Relaxed structures: ZnTiO3

In ZnTiO3, one Ti atom in 8 was replaced by Se, Y or Rh. All runs used one cell of 40 atoms, in which the atoms and the lattice relaxed.

Se substituting for Ti in ZnTiO3 (R-3), 1 in 8, relaxed in r2SCAN (VASP):
{"group": "R3", "cell": {"a": 10.183, "c": 14.04}, "sites": [["O", "9b", 0.0071, 0.3233, 0.0765], ["O", "9b", 0.0135, 0.8294, 0.0798], ["O", "9b", 0.0157, 0.6742, 0.5933], ["O", "9b", 0.0174, 0.1676, 0.5818], ["O", "9b", 0.0175, 0.8407, 0.7572], ["O", "9b", 0.1561, 0.4781, 0.5869], ["O", "9b", 0.1583, 0.0086, 0.2535], ["O", "9b", 0.1745, 0.1536, 0.4125], ["Se", "3a", 0, 0, 0.6354], ["Ti", "3a", 0, 0, 0.354], ["Ti", "9b", 0.0008, 0.4944, 0.6453], ["Ti", "9b", 0.1612, 0.8241, 0.6901], ["Zn", "3a", 0, 0, 0.1419], ["Zn", "3a", 0, 0, 0.8537], ["Zn", "9b", 0.0019, 0.4991, 0.1374], ["Zn", "9b", 0.0036, 0.507, 0.8576]]}

Se substituting for Ti in ZnTiO3 (R-3), 1 in 8, relaxed in PBEsol (VASP):
{"group": "R3", "cell": {"a": 10.162, "c": 13.95}, "sites": [["O", "9b", 0.0075, 0.3228, 0.077], ["O", "9b", 0.0126, 0.8282, 0.0796], ["O", "9b", 0.0158, 0.8425, 0.7546], ["O", "9b", 0.0167, 0.6742, 0.5919], ["O", "9b", 0.0181, 0.1715, 0.5832], ["O", "9b", 0.1565, 0.4794, 0.5868], ["O", "9b", 0.1581, 0.0088, 0.2536], ["O", "9b", 0.1746, 0.1541, 0.4124], ["Se", "3a", 0, 0, 0.6397], ["Ti", "3a", 0, 0, 0.354], ["Ti", "9b", 0.0003, 0.4954, 0.6452], ["Ti", "9b", 0.163, 0.8258, 0.6893], ["Zn", "3a", 0, 0, 0.1413], ["Zn", "3a", 0, 0, 0.8563], ["Zn", "9b", 0.0021, 0.4991, 0.1378], ["Zn", "9b", 0.0026, 0.5057, 0.8582]]}

Y substituting for Ti in ZnTiO3 (R-3), 1 in 8, spin-polarized, relaxed in r2SCAN (VASP):
{"group": "R3", "cell": {"a": 10.29, "c": 13.86}, "sites": [["O", "9b", 0.0075, 0.3211, 0.0784], ["O", "9b", 0.011, 0.8251, 0.081], ["O", "9b", 0.0121, 0.8457, 0.7477], ["O", "9b", 0.0144, 0.6738, 0.5909], ["O", "9b", 0.0275, 0.2102, 0.5815], ["O", "9b", 0.1587, 0.015, 0.2554], ["O", "9b", 0.1627, 0.495, 0.5905], ["O", "9b", 0.1728, 0.1528, 0.4158], ["Ti", "3a", 0, 0, 0.3533], ["Ti", "9b", 0.0009, 0.5015, 0.6475], ["Ti", "9b", 0.1678, 0.3379, 0.6875], ["Y", "3a", 0, 0, 0.6285], ["Zn", "3a", 0, 0, 0.1377], ["Zn", "3a", 0, 0, 0.8548], ["Zn", "9b", 0, 0.5001, 0.1377], ["Zn", "9b", 0.0089, 0.5028, 0.8613]]}

Y substituting for Ti in ZnTiO3 (R-3), 1 in 8, spin-polarized, relaxed in PBEsol (VASP):
{"group": "R3", "cell": {"a": 10.262, "c": 13.811}, "sites": [["O", "9b", 0.0078, 0.3216, 0.0786], ["O", "9b", 0.011, 0.8251, 0.081], ["O", "9b", 0.0125, 0.8461, 0.7478], ["O", "9b", 0.0146, 0.6741, 0.5906], ["O", "9b", 0.0275, 0.2098, 0.5816], ["O", "9b", 0.1585, 0.0148, 0.2552], ["O", "9b", 0.1624, 0.4948, 0.5908], ["O", "9b", 0.173, 0.153, 0.4155], ["Ti", "3a", 0, 0, 0.3536], ["Ti", "9b", 0.0009, 0.5016, 0.647], ["Ti", "9b", 0.1673, 0.3381, 0.6877], ["Y", "3a", 0, 0, 0.6292], ["Zn", "3a", 0, 0, 0.1381], ["Zn", "3a", 0, 0, 0.8547], ["Zn", "9b", 0.0086, 0.5028, 0.8609], ["Zn", "9b", 0.1662, 0.8326, 0.4714]]}

Rh substituting for Ti in ZnTiO3 (R-3), 1 in 8, spin-polarized, relaxed in r2SCAN (VASP):
{"group": "R3", "cell": {"a": 10.173, "c": 13.906}, "sites": [["O", "9b", 0.0055, 0.8467, 0.7466], ["O", "9b", 0.0067, 0.8219, 0.0783], ["O", "9b", 0.0083, 0.3221, 0.079], ["O", "9b", 0.0165, 0.1784, 0.5863], ["O", "9b", 0.0194, 0.6753, 0.587], ["O", "9b", 0.1561, 0.4814, 0.5879], ["O", "9b", 0.1583, 0.0114, 0.2537], ["O", "9b", 0.1753, 0.1558, 0.4114], ["Rh", "3a", 0, 0, 0.6551], ["Ti", "3a", 0, 0, 0.3525], ["Ti", "9b", 0.0008, 0.499, 0.3519], ["Ti", "9b", 0.1661, 0.8322, 0.9801], ["Zn", "3a", 0, 0, 0.1381], ["Zn", "3a", 0, 0, 0.8645], ["Zn", "9b", 0.0014, 0.502, 0.8615], ["Zn", "9b", 0.0051, 0.501, 0.1396]]}

Rh substituting for Ti in ZnTiO3 (R-3), 1 in 8, spin-polarized, relaxed in PBEsol (VASP):
{"group": "R3", "cell": {"a": 10.135, "c": 13.87}, "sites": [["O", "9b", 0.0047, 0.8463, 0.7471], ["O", "9b", 0.0067, 0.8218, 0.0779], ["O", "9b", 0.0084, 0.3221, 0.0791], ["O", "9b", 0.0174, 0.1784, 0.5862], ["O", "9b", 0.0189, 0.6754, 0.5867], ["O", "9b", 0.1559, 0.4809, 0.5878], ["O", "9b", 0.1584, 0.0113, 0.2534], ["O", "9b", 0.1755, 0.1557, 0.4112], ["Rh", "3a", 0, 0, 0.6566], ["Ti", "3a", 0, 0, 0.3524], ["Ti", "9b", 0.0018, 0.4993, 0.3523], ["Ti", "9b", 0.1657, 0.8319, 0.9796], ["Zn", "3a", 0, 0, 0.1379], ["Zn", "3a", 0, 0, 0.8646], ["Zn", "9b", 0.0009, 0.5013, 0.8609], ["Zn", "9b", 0.0061, 0.5011, 0.1404]]}
